Relaxed structures from a DFT study of Ba on Al's site in Al2O3 (R-3c)

They can include metastable forms and reference structures, such as a clean host or a free molecule. Learned potentials proposed many of the starting structures, and made any amorphous part.

A periodic cell (Al31BaO48, charge -1), relaxed in r2SCAN:
80
Lattice="-4.7595 -8.2436 0 -9.5189 0 0 -4.7595 -2.7479 -8.6638" pbc="T T T"
Al -14.274 -8.247 -8.43
Al -9.512 -8.137 -8.447
Al -11.801 -4.182 -8.449
Al -7.231 -4.176 -8.448
O -8.332 -9.136 -7.599
O -11.153 -8.394 -7.572
O -15.807 -8.276 -7.55
O -8.749 -6.679 -7.603
O -10.923 -5.572 -7.604
O -6.186 -5.47 -7.571
O -13.255 -4.707 -7.6
O -8.874 -4.242 -7.603
O -6.957 -2.653 -7.6
O -11.206 -2.629 -7.571
O -13.483 -9.559 -7.549
O -13.535 -6.904 -7.549
Ba -4.758 -2.753 -7.346
Al -11.896 -6.894 -6.739
Al -7.117 -6.863 -6.739
Al -9.533 -2.739 -6.739
Al -9.515 -5.498 -6.265
Al -16.627 -9.564 -6.216
Al -11.957 -9.624 -6.216
Al -14.24 -5.551 -6.216
O -14.998 -9.728 -5.376
O -12.632 -8.133 -5.376
O -7.85 -8.095 -5.367
O -15.195 -6.881 -5.376
O -10.427 -6.878 -5.418
O -12.597 -5.646 -5.367
O -7.864 -5.6 -5.417
O -10.256 -4.019 -5.418
O -8.101 -2.757 -5.367
O -10.367 -9.674 -5.29
O -5.476 -4.15 -5.29
O -12.704 -2.674 -5.291
Al -9.528 -8.25 -4.572
Al -14.275 -8.246 -4.56
Al -11.894 -4.113 -4.573
Al -7.128 -4.133 -4.573
Al -4.756 -2.751 -4.207
Al -11.892 -6.867 -4.081
Al -7.142 -6.873 -4.081
Al -9.512 -2.756 -4.081
O -8.803 -6.973 -3.256
O -11.149 -5.375 -3.257
O -8.593 -4.145 -3.256
O -3.814 -4.103 -3.255
O -6.397 -2.89 -3.255
O -4.057 -1.258 -3.255
O -11.007 -8.218 -3.192
O -6.209 -8.248 -3.225
O -13.549 -6.987 -3.225
O -6.413 -5.43 -3.193
O -11.125 -2.844 -3.192
O -8.788 -1.259 -3.226
Al -9.515 -5.499 -2.415
Al -4.726 -5.477 -2.43
Al -7.132 -1.413 -2.43
Al -2.41 -1.362 -2.43
Al -9.543 -8.242 -1.957
Al -7.123 -4.151 -1.957
Al -11.878 -4.1 -1.957
Al -14.275 -8.246 -1.928
O -7.907 -8.363 -1.16
O -12.799 -5.459 -1.161
O -7.841 -2.675 -1.162
O -10.246 -6.753 -1.094
O -8.064 -5.504 -1.095
O -10.236 -4.241 -1.095
O -5.474 -4.236 -1.095
O -3.111 -2.632 -1.094
O -5.681 -1.385 -1.095
O -12.647 -8.347 -1.007
O -5.484 -6.789 -1.007
O -10.413 -1.363 -1.007
Al -7.232 -6.886 -0.235
Al -11.859 -6.781 -0.235
Al -9.454 -2.829 -0.236
Al -4.756 -2.75 -0.247

A periodic cell (Al31BaO48, charge +1, atomic moments summing to 1.8 μB), relaxed in r2SCAN:
80
Lattice="-4.7595 -8.2436 0 -9.5189 0 0 -4.7595 -2.7479 -8.6638" pbc="T T T"
Al -14.277 -8.249 -8.456
Al -9.534 -8.116 -8.478
Al -11.779 -4.179 -8.476
Al -7.236 -4.201 -8.477
O -8.339 -9.179 -7.595
O -11.151 -8.397 -7.572
O -8.755 -6.701 -7.602
O -10.935 -5.558 -7.601
O -6.184 -5.466 -7.572
O -13.298 -4.685 -7.596
O -8.85 -4.238 -7.602
O -11.214 -2.628 -7.57
O -6.913 -2.63 -7.598
O -13.437 -9.581 -7.543
O -15.849 -8.293 -7.544
O -13.537 -6.866 -7.538
Ba -4.772 -2.764 -7.293
Al -11.871 -6.893 -6.717
Al -7.13 -6.841 -6.718
Al -9.543 -2.761 -6.719
Al -9.515 -5.498 -6.254
Al -16.586 -9.565 -6.176
Al -11.971 -9.59 -6.178
Al -14.261 -5.584 -6.181
O -14.975 -9.727 -5.376
O -12.639 -8.118 -5.374
O -7.853 -8.105 -5.378
O -15.205 -6.897 -5.375
O -10.428 -6.876 -5.416
O -12.603 -5.637 -5.377
O -7.865 -5.602 -5.416
O -10.252 -4.017 -5.418
O -8.089 -2.755 -5.38
O -10.349 -9.682 -5.319
O -5.475 -4.135 -5.318
O -12.716 -2.683 -5.317
Al -9.522 -8.239 -4.566
Al -11.885 -4.124 -4.567
Al -7.139 -4.133 -4.568
Al -14.273 -8.245 -4.538
Al -4.754 -2.751 -4.17
Al -11.895 -6.865 -4.072
Al -7.142 -6.876 -4.073
Al -9.508 -2.755 -4.073
O -8.798 -6.978 -3.253
O -11.155 -5.377 -3.254
O -8.591 -4.139 -3.255
O -3.816 -4.105 -3.262
O -6.397 -2.885 -3.263
O -4.053 -1.259 -3.262
O -11.003 -8.223 -3.201
O -6.208 -8.248 -3.218
O -13.549 -6.986 -3.216
O -6.411 -5.422 -3.204
O -11.131 -2.843 -3.203
O -8.787 -1.258 -3.218
Al -9.515 -5.498 -2.436
Al -4.729 -5.473 -2.444
Al -7.127 -1.414 -2.443
Al -2.412 -1.364 -2.444
Al -9.53 -8.246 -1.959
Al -11.888 -4.111 -1.959
Al -7.128 -4.137 -1.961
Al -14.276 -8.246 -1.932
O -7.892 -8.361 -1.14
O -10.23 -6.757 -1.089
O -12.806 -5.473 -1.142
O -8.07 -5.488 -1.091
O -10.248 -4.253 -1.092
O -5.48 -4.23 -1.105
O -7.85 -2.664 -1.143
O -3.112 -2.639 -1.103
O -5.676 -1.382 -1.101
O -12.662 -8.355 -0.982
O -5.47 -6.794 -0.985
O -10.416 -1.347 -0.987
Al -7.204 -6.852 -0.287
Al -11.845 -6.82 -0.287
Al -9.499 -2.821 -0.286
Al -4.757 -2.75 -0.258

A periodic cell (Al31BaO48, charge +3), relaxed in r2SCAN:
80
Lattice="-4.7595 -8.2436 0 -9.5189 0 0 -4.7595 -2.7479 -8.6638" pbc="T T T"
Al -9.526 -8.143 -8.484
Al -7.291 -4.23 -8.538
Al -14.259 -8.185 -8.426
Al -11.662 -4.057 -8.422
O -11.039 -2.512 -7.655
O -8.325 -9.32 -7.628
O -11.153 -8.417 -7.568
O -15.835 -8.218 -7.582
O -8.749 -6.728 -7.611
O -13.54 -6.609 -7.556
O -10.95 -5.542 -7.605
O -6.129 -5.373 -7.575
O -8.85 -4.263 -7.61
O -6.979 -2.666 -7.599
O -13.403 -9.546 -7.531
Ba -4.955 -2.726 -7.462
O -12.761 -3.986 -6.768
Al -11.875 -6.883 -6.72
Al -7.125 -6.815 -6.723
Al -9.489 -2.763 -6.71
Al -16.496 -9.5 -6.34
Al -9.522 -5.526 -6.256
Al -11.974 -9.567 -6.129
Al -14.283 -5.566 -6.064
O -12.613 -2.97 -5.676
O -14.991 -9.74 -5.386
O -7.845 -8.165 -5.42
O -12.671 -8.111 -5.386
O -15.226 -6.903 -5.372
O -10.439 -6.905 -5.423
O -7.873 -5.628 -5.426
O -10.229 -4.046 -5.418
O -8.09 -2.756 -5.371
O -10.341 -9.724 -5.328
O -12.619 -5.698 -5.312
O -5.523 -4.105 -5.3
Al -9.51 -8.274 -4.61
Al -14.298 -8.259 -4.539
Al -11.815 -4.233 -4.511
Al -7.196 -4.165 -4.541
Al -11.899 -6.92 -4.05
Al -7.159 -6.898 -4.077
Al -9.519 -2.756 -4.076
Al -4.91 -2.782 -4.108
O -8.806 -7.008 -3.27
O -3.841 -4.102 -3.307
O -11.185 -2.869 -3.274
O -4.043 -1.327 -3.349
O -11.014 -8.256 -3.193
O -6.227 -8.264 -3.234
O -13.568 -7 -3.21
O -11.173 -5.416 -3.235
O -6.45 -5.423 -3.202
O -8.625 -4.131 -3.222
O -6.481 -2.885 -3.197
O -8.809 -1.269 -3.204
Al -4.766 -5.477 -2.459
Al -2.436 -1.382 -2.495
Al -9.526 -5.523 -2.434
Al -7.168 -1.39 -2.39
Al -14.301 -8.243 -1.96
Al -9.546 -8.244 -1.979
Al -11.927 -4.129 -1.964
Al -7.165 -4.106 -1.914
O -7.908 -8.375 -1.161
O -10.207 -6.74 -1.116
O -12.841 -5.479 -1.148
O -8.095 -5.44 -1.059
O -10.293 -4.263 -1.115
O -5.505 -4.244 -1.103
O -3.135 -2.659 -1.131
O -5.667 -1.388 -1.115
O -12.676 -8.346 -0.951
O -5.512 -6.804 -1.003
O -7.899 -2.577 -0.989
O -10.437 -1.359 -1.012
Al -9.587 -2.859 -0.355
Al -11.821 -6.791 -0.337
Al -7.246 -6.828 -0.32
Al -4.78 -2.78 -0.271

A periodic cell (Al31BaO48, atomic moments summing to 0.9 μB), relaxed in r2SCAN:
80
Lattice="-4.7595 -8.2436 0 -9.5189 0 0 -4.7595 -2.7479 -8.6638" pbc="T T T"
Al -9.525 -8.132 -8.451
Al -11.763 -4.175 -8.481
Al -7.232 -4.162 -8.459
Al -14.284 -8.251 -8.443
O -8.375 -9.165 -7.585
O -11.16 -8.373 -7.578
O -15.836 -8.285 -7.551
O -8.754 -6.678 -7.603
O -10.927 -5.556 -7.601
O -6.178 -5.458 -7.569
O -13.254 -4.733 -7.597
O -8.857 -4.223 -7.6
O -11.218 -2.632 -7.571
O -6.897 -2.605 -7.61
O -13.469 -9.558 -7.548
O -13.537 -6.871 -7.54
Ba -4.726 -2.809 -7.326
Al -11.876 -6.893 -6.722
Al -7.13 -6.856 -6.732
Al -9.542 -2.734 -6.729
Al -9.511 -5.491 -6.258
Al -16.628 -9.564 -6.198
Al -11.953 -9.608 -6.216
Al -14.266 -5.588 -6.169
O -14.996 -9.728 -5.378
O -12.633 -8.13 -5.377
O -7.854 -8.097 -5.369
O -15.206 -6.903 -5.371
O -10.428 -6.874 -5.418
O -12.601 -5.642 -5.372
O -7.861 -5.601 -5.418
O -10.252 -4.016 -5.418
O -8.091 -2.753 -5.38
O -10.344 -9.688 -5.327
O -5.473 -4.157 -5.29
O -12.705 -2.684 -5.296
Al -9.526 -8.25 -4.576
Al -11.886 -4.118 -4.564
Al -7.132 -4.132 -4.57
Al -14.274 -8.256 -4.547
Al -4.752 -2.756 -4.193
Al -11.893 -6.868 -4.075
Al -7.144 -6.877 -4.072
Al -9.511 -2.756 -4.08
O -8.803 -6.976 -3.254
O -11.153 -5.377 -3.257
O -8.593 -4.14 -3.256
O -3.815 -4.106 -3.253
O -6.398 -2.886 -3.262
O -4.056 -1.258 -3.26
O -6.211 -8.252 -3.219
O -11.004 -8.227 -3.206
O -13.548 -6.986 -3.222
O -6.415 -5.43 -3.192
O -11.125 -2.845 -3.191
O -8.787 -1.262 -3.223
Al -9.517 -5.5 -2.427
Al -4.731 -5.477 -2.429
Al -7.129 -1.414 -2.443
Al -2.414 -1.365 -2.437
Al -9.536 -8.24 -1.961
Al -11.889 -4.106 -1.958
Al -7.124 -4.146 -1.959
Al -14.277 -8.241 -1.933
O -7.899 -8.358 -1.15
O -10.25 -6.757 -1.092
O -12.806 -5.463 -1.149
O -8.075 -5.491 -1.092
O -10.248 -4.253 -1.094
O -5.478 -4.231 -1.094
O -7.847 -2.668 -1.149
O -3.104 -2.629 -1.093
O -5.669 -1.387 -1.105
O -12.652 -8.354 -0.995
O -5.48 -6.79 -1
O -10.407 -1.354 -0.993
Al -7.218 -6.859 -0.256
Al -9.494 -2.833 -0.28
Al -4.745 -2.751 -0.252
Al -11.869 -6.789 -0.245

A periodic cell (Al31BaO48, charge +2, atomic moments summing to 2.7 μB), relaxed in r2SCAN:
80
Lattice="-4.7595 -8.2436 0 -9.5189 0 0 -4.7595 -2.7479 -8.6638" pbc="T T T"
Al -14.274 -8.248 -8.472
Al -9.533 -8.113 -8.482
Al -11.775 -4.179 -8.481
Al -7.24 -4.205 -8.483
O -8.32 -9.178 -7.607
O -11.149 -8.408 -7.566
O -8.757 -6.702 -7.604
O -10.939 -5.557 -7.603
O -6.179 -5.458 -7.566
O -13.307 -4.692 -7.61
O -8.851 -4.239 -7.604
O -11.222 -2.629 -7.563
O -6.925 -2.616 -7.613
O -13.444 -9.592 -7.537
O -15.848 -8.293 -7.533
O -13.531 -6.865 -7.539
Ba -4.761 -2.746 -7.207
Al -11.859 -6.893 -6.717
Al -7.138 -6.827 -6.715
Al -9.553 -2.779 -6.714
Al -9.516 -5.499 -6.256
Al -16.566 -9.554 -6.18
Al -11.999 -9.577 -6.189
Al -14.258 -5.609 -6.189
O -14.968 -9.727 -5.376
O -12.643 -8.112 -5.376
O -7.855 -8.109 -5.386
O -15.209 -6.903 -5.376
O -10.428 -6.878 -5.415
O -12.604 -5.633 -5.386
O -7.866 -5.602 -5.415
O -10.252 -4.02 -5.416
O -8.084 -2.756 -5.388
O -10.36 -9.68 -5.305
O -5.475 -4.143 -5.304
O -12.714 -2.679 -5.305
Al -9.51 -8.217 -4.556
Al -11.873 -4.14 -4.559
Al -7.164 -4.135 -4.56
Al -14.274 -8.246 -4.529
Al -11.898 -6.865 -4.074
Al -7.138 -6.878 -4.074
Al -4.751 -2.756 -4.119
Al -9.509 -2.75 -4.072
O -8.794 -6.977 -3.253
O -11.156 -5.38 -3.255
O -8.592 -4.134 -3.254
O -3.819 -4.111 -3.265
O -6.399 -2.877 -3.271
O -4.049 -1.261 -3.27
O -10.999 -8.229 -3.209
O -6.209 -8.246 -3.218
O -13.546 -6.987 -3.217
O -6.407 -5.415 -3.211
O -11.136 -2.845 -3.209
O -8.788 -1.26 -3.217
Al -9.515 -5.497 -2.445
Al -4.726 -5.48 -2.44
Al -7.133 -1.41 -2.44
Al -2.407 -1.362 -2.442
Al -9.529 -8.244 -1.954
Al -11.888 -4.113 -1.955
Al -7.129 -4.135 -1.955
Al -14.276 -8.247 -1.933
O -7.891 -8.36 -1.145
O -10.229 -6.757 -1.09
O -12.804 -5.474 -1.142
O -8.069 -5.487 -1.095
O -10.249 -4.255 -1.093
O -5.482 -4.229 -1.109
O -7.85 -2.662 -1.143
O -3.113 -2.64 -1.108
O -5.675 -1.38 -1.107
O -12.67 -8.362 -0.978
O -5.458 -6.794 -0.985
O -10.421 -1.34 -0.984
Al -11.849 -6.836 -0.311
Al -7.188 -6.849 -0.317
Al -9.508 -2.813 -0.309
Al -4.756 -2.749 -0.263

A periodic cell (Al75BaO114, charge -1), relaxed in r2SCAN:
190
Lattice="7.1392 9.6176 4.3319 11.8987 -1.3739 -4.3319 -4.7595 10.9915 -4.3319" pbc="T T T"
O 8.15 7.642 -7.606
O 4.921 9.729 -7.605
O 8.343 11.482 -7.605
Ba 7.136 9.617 -7.342
Al 7.159 6.819 -6.209
Al 4.704 10.998 -6.209
Al 9.551 11.035 -6.208
O 8.801 4.211 -5.399
O 6.204 5.466 -5.405
O 10.986 5.495 -5.426
O 8.814 6.72 -5.379
O 4.022 6.752 -5.418
O 1.644 8.347 -5.426
O 11.178 8.351 -5.418
O 3.791 9.615 -5.379
O 1.624 10.881 -5.399
O 11.201 10.885 -5.405
O 4.01 12.502 -5.405
O 8.809 12.518 -5.379
O 6.215 13.749 -5.418
O 10.989 13.761 -5.399
O 8.784 15.011 -5.426
O 6.413 8.227 -5.292
O 8.705 9.685 -5.292
O 6.296 10.941 -5.292
Al 7.146 4.123 -4.57
Al 11.906 4.167 -4.578
Al 0.034 8.214 -4.578
Al 4.764 8.232 -4.557
Al 9.525 8.255 -4.557
Al 2.375 12.358 -4.57
Al 7.125 12.366 -4.557
Al 11.893 12.372 -4.57
Al 9.475 16.472 -4.578
Al 7.138 9.618 -4.191
Al 11.901 1.498 -4.116
Al 4.76 5.493 -4.09
Al 9.518 5.498 -4.091
Al -2.275 9.553 -4.117
Al 2.38 9.616 -4.091
Al 11.9 9.62 -4.09
Al 4.755 13.74 -4.09
Al 9.516 13.739 -4.091
Al 11.789 17.802 -4.116
O 7.861 2.882 -3.252
O 12.633 2.96 -3.267
O 3.109 5.387 -3.256
O 12.626 5.421 -3.264
O 0.76 6.963 -3.264
O -1.374 8.188 -3.267
O 12.816 8.244 -3.256
O 0.943 12.36 -3.251
O 12.611 13.611 -3.252
O 5.489 15.222 -3.256
O 10.245 15.218 -3.25
O 8.029 16.468 -3.263
O 10.156 17.705 -3.267
O 7.902 0.123 -3.211
O 10.249 1.247 -3.243
O 5.681 4.12 -3.248
O 10.435 4.127 -3.25
O 7.863 5.393 -3.246
O 5.463 6.952 -3.205
O 10.251 6.979 -3.245
O 3.297 8.241 -3.245
O 8.074 8.253 -3.23
O 0.735 9.508 -3.25
O 5.488 9.49 -3.23
O 10.285 9.5 -3.205
O -1.667 11.109 -3.243
O 3.117 11.102 -3.246
O 7.852 11.111 -3.23
O 12.628 11.104 -3.248
O 5.667 12.402 -3.205
O 10.435 12.358 -3.246
O 3.106 13.628 -3.248
O 7.866 13.633 -3.245
O -1.467 13.704 -3.212
O 14.98 15.027 -3.212
O 12.832 16.497 -3.243
Al 9.514 2.746 -2.406
Al 14.292 2.745 -2.421
Al 4.748 2.763 -2.408
Al -2.39 6.859 -2.421
Al 2.39 6.875 -2.41
Al 7.137 6.887 -2.416
Al 11.887 6.877 -2.41
Al -0.001 10.996 -2.406
Al 4.774 10.983 -2.416
Al 9.503 10.982 -2.416
Al 14.27 10.975 -2.408
Al 2.397 15.115 -2.408
Al 7.137 15.101 -2.41
Al 11.901 15.111 -2.406
Al 9.514 19.249 -2.421
Al 2.394 4.151 -1.954
Al 14.245 8.242 -1.954
Al 4.776 16.46 -1.954
Al 4.756 0.007 -1.932
Al 7.142 4.137 -1.929
Al 11.896 4.132 -1.934
Al 0.009 8.24 -1.934
Al 4.765 8.246 -1.928
Al 9.512 8.248 -1.928
Al 2.39 12.355 -1.929
Al 7.137 12.358 -1.928
Al 11.883 12.361 -1.929
Al 16.652 12.36 -1.932
Al 0.006 16.486 -1.932
Al 9.51 16.481 -1.934
O 1.475 2.792 -1.161
O 15.881 8.126 -1.161
O 4.059 17.935 -1.161
O 4.049 1.502 -1.09
O 6.229 2.755 -1.084
O -0.727 4.03 -1.089
O 4.046 4.031 -1.102
O 8.789 4.017 -1.087
O 1.658 5.623 -1.094
O 6.414 5.615 -1.077
O 11.164 5.608 -1.095
O 15.91 5.601 -1.089
O 3.838 6.877 -1.078
O 8.597 6.874 -1.078
O 13.338 6.869 -1.094
O 1.653 8.136 -1.095
O 6.411 8.133 -1.07
O 11.162 8.13 -1.078
O 4.033 9.726 -1.078
O 8.788 9.73 -1.07
O 13.522 9.733 -1.102
O 1.463 10.988 -1.087
O 6.216 10.99 -1.07
O 10.967 10.992 -1.077
O 15.711 11 -1.09
O 4.034 12.246 -1.077
O 8.785 12.253 -1.078
O 13.536 12.261 -1.084
O 1.65 13.836 -1.084
O 6.415 13.846 -1.078
O 11.163 13.848 -1.088
O 3.846 15.089 -1.103
O 8.598 15.109 -1.095
O 1.654 16.351 -1.09
O 6.419 16.361 -1.094
O 6.231 19.223 -1.089
Al 9.519 5.498 -0.254
Al 2.38 9.616 -0.254
Al 9.516 13.739 -0.254
Al 2.441 1.477 -0.235
Al 4.763 5.51 -0.245
Al 7.138 9.618 -0.247
Al 11.884 9.614 -0.245
Al 16.538 9.62 -0.235
Al 4.768 13.729 -0.245
Al 2.436 17.756 -0.236
Al 4.835 2.778 0.241
Al 2.381 6.873 0.232
Al 7.141 6.868 0.238
Al 11.894 6.87 0.232
Al 4.756 10.989 0.238
Al 9.518 10.995 0.238
Al 14.213 11.042 0.241
Al 2.367 15.032 0.241
Al 7.14 15.11 0.232
O 5.528 4.268 1.072
O 3.313 5.509 1.079
O 8.068 5.489 1.068
O 5.495 6.778 1.098
O 10.256 6.752 1.06
O 3.098 8.35 1.06
O 7.865 8.358 1.092
O 12.609 8.359 1.079
O 5.684 9.618 1.092
O 10.419 9.614 1.098
O 3.098 10.877 1.068
O 7.866 10.877 1.092
O 12.576 10.898 1.072
O 5.501 12.46 1.098
O 10.249 12.487 1.068
O 3.31 13.687 1.072
O 8.061 13.751 1.06
O 5.492 14.985 1.079
Al 9.516 8.218 1.914
Al 4.738 8.258 1.914
Al 7.161 12.377 1.914
Al 7.138 9.618 2.392
O 6.235 8.251 3.315
O 8.773 9.519 3.315
O 6.407 11.083 3.315

A periodic cell (Al75BaO114, charge +1, atomic moments summing to 1.8 μB), relaxed in r2SCAN:
190
Lattice="7.1392 9.6176 4.3319 11.8987 -1.3739 -4.3319 -4.7595 10.9915 -4.3319" pbc="T T T"
O 8.116 7.694 -7.6
O 4.982 9.731 -7.6
O 8.313 11.428 -7.6
Ba 7.136 9.612 -7.282
Al 7.145 6.781 -6.182
Al 4.678 11.028 -6.181
Al 9.59 11.042 -6.181
O 8.796 4.219 -5.404
O 6.202 5.455 -5.399
O 10.981 5.501 -5.424
O 8.807 6.73 -5.385
O 4.027 6.753 -5.42
O 1.651 8.346 -5.424
O 11.173 8.355 -5.42
O 3.802 9.614 -5.385
O 1.633 10.879 -5.404
O 11.21 10.888 -5.399
O 4.001 12.508 -5.399
O 8.803 12.507 -5.385
O 6.212 13.743 -5.42
O 10.983 13.753 -5.404
O 8.779 15.004 -5.424
O 6.416 8.238 -5.313
O 8.692 9.681 -5.313
O 6.305 10.931 -5.314
Al 7.144 4.107 -4.56
Al 11.908 4.171 -4.58
Al 0.036 8.208 -4.58
Al 2.363 12.366 -4.559
Al 11.905 12.378 -4.559
Al 9.468 16.471 -4.58
Al 4.747 8.229 -4.549
Al 9.534 8.241 -4.549
Al 7.13 12.381 -4.548
Al 11.874 1.514 -4.146
Al 4.756 5.485 -4.086
Al 9.514 5.495 -4.08
Al -2.249 9.567 -4.146
Al 2.379 9.62 -4.08
Al 7.137 9.617 -4.139
Al 11.907 9.621 -4.086
Al 4.75 13.745 -4.086
Al 9.519 13.736 -4.08
Al 11.787 17.771 -4.146
O 12.633 2.929 -3.265
O 10.438 4.121 -3.256
O 3.109 5.385 -3.255
O 12.624 5.407 -3.26
O 0.748 6.97 -3.26
O -1.403 8.202 -3.265
O 12.816 8.244 -3.254
O 0.727 9.507 -3.255
O 5.487 15.222 -3.255
O 10.247 15.223 -3.255
O 8.04 16.473 -3.26
O 10.182 17.72 -3.265
O 7.958 0.061 -3.213
O 10.249 1.236 -3.242
O 7.865 2.86 -3.25
O 5.682 4.116 -3.245
O 7.862 5.384 -3.244
O 5.473 6.959 -3.223
O 10.249 6.979 -3.245
O 3.297 8.242 -3.245
O 8.068 8.249 -3.238
O 5.487 9.495 -3.238
O 10.271 9.504 -3.223
O -1.677 11.114 -3.242
O 3.109 11.106 -3.244
O 7.857 11.107 -3.238
O 12.629 11.107 -3.245
O 0.922 12.365 -3.249
O 5.668 12.388 -3.223
O 10.441 12.361 -3.244
O 3.102 13.628 -3.245
O 7.866 13.63 -3.245
O 12.625 13.625 -3.249
O -1.548 13.684 -3.213
O 15.001 15.106 -3.212
O 12.84 16.501 -3.242
Al 4.755 2.758 -2.413
Al 9.515 2.755 -2.401
Al 14.282 2.776 -2.401
Al -2.36 6.85 -2.401
Al 2.387 6.872 -2.411
Al 7.137 6.878 -2.408
Al 11.89 6.875 -2.411
Al 0.006 10.989 -2.401
Al 4.765 10.987 -2.408
Al 9.509 10.986 -2.408
Al 14.269 10.983 -2.413
Al 2.389 15.11 -2.413
Al 7.135 15.104 -2.41
Al 11.891 15.107 -2.401
Al 9.49 19.225 -2.401
Al 2.393 4.148 -1.951
Al 14.246 8.243 -1.95
Al 4.773 16.461 -1.951
Al 4.762 0.002 -1.939
Al 7.136 4.13 -1.921
Al 11.887 4.132 -1.931
Al 0.012 8.246 -1.931
Al 4.763 8.246 -1.922
Al 9.512 8.247 -1.922
Al 2.386 12.361 -1.92
Al 7.137 12.359 -1.922
Al 11.89 12.36 -1.921
Al 16.651 12.367 -1.94
Al -0.001 16.481 -1.94
Al 9.512 16.473 -1.93
O 4.049 1.493 -1.089
O 1.465 2.781 -1.142
O 6.219 2.751 -1.082
O -0.73 4.032 -1.097
O 4.035 4.018 -1.091
O 8.786 4.017 -1.087
O 1.655 5.619 -1.093
O 6.409 5.612 -1.077
O 11.162 5.608 -1.094
O 15.908 5.597 -1.096
O 3.839 6.875 -1.081
O 8.593 6.874 -1.078
O 13.341 6.868 -1.093
O 1.653 8.136 -1.094
O 6.409 8.132 -1.072
O 11.162 8.131 -1.08
O 15.893 8.122 -1.141
O 4.034 9.727 -1.078
O 8.787 9.729 -1.072
O 13.538 9.73 -1.091
O 1.463 10.989 -1.087
O 6.216 10.99 -1.072
O 10.97 10.988 -1.077
O 15.718 11.003 -1.089
O 8.785 12.249 -1.078
O 4.033 12.25 -1.077
O 13.543 12.254 -1.082
O 1.651 13.846 -1.082
O 6.412 13.845 -1.08
O 11.162 13.845 -1.086
O 3.84 15.104 -1.091
O 8.597 15.107 -1.094
O 1.646 16.355 -1.089
O 6.416 16.364 -1.093
O 4.053 17.947 -1.141
O 6.234 19.222 -1.096
Al 2.44 1.437 -0.281
Al 9.515 5.497 -0.254
Al 2.38 9.617 -0.254
Al 7.137 9.617 -0.253
Al 16.571 9.638 -0.28
Al 9.516 13.737 -0.254
Al 2.402 17.776 -0.28
Al 4.758 5.504 -0.25
Al 11.889 9.612 -0.25
Al 4.766 13.734 -0.249
Al 4.807 2.774 0.231
Al 2.378 6.875 0.229
Al 7.139 6.866 0.237
Al 11.892 6.866 0.229
Al 4.754 10.99 0.237
Al 9.518 10.994 0.237
Al 14.229 11.02 0.231
Al 2.376 15.057 0.232
Al 7.142 15.11 0.229
O 5.505 4.253 1.078
O 3.308 5.51 1.079
O 8.061 5.491 1.075
O 10.253 6.748 1.061
O 5.495 6.775 1.1
O 3.095 8.353 1.062
O 7.862 8.358 1.098
O 12.61 8.354 1.079
O 5.685 9.619 1.099
O 10.42 9.616 1.101
O 3.102 10.88 1.076
O 7.865 10.874 1.099
O 12.599 10.884 1.078
O 5.497 12.46 1.101
O 10.249 12.48 1.076
O 3.309 13.713 1.078
O 8.064 13.75 1.062
O 5.494 14.988 1.08
Al 9.521 8.211 1.892
Al 4.728 8.256 1.892
Al 7.164 12.384 1.892
Al 7.138 9.617 2.384
O 6.237 8.264 3.336
O 8.759 9.514 3.336
O 6.417 11.073 3.337
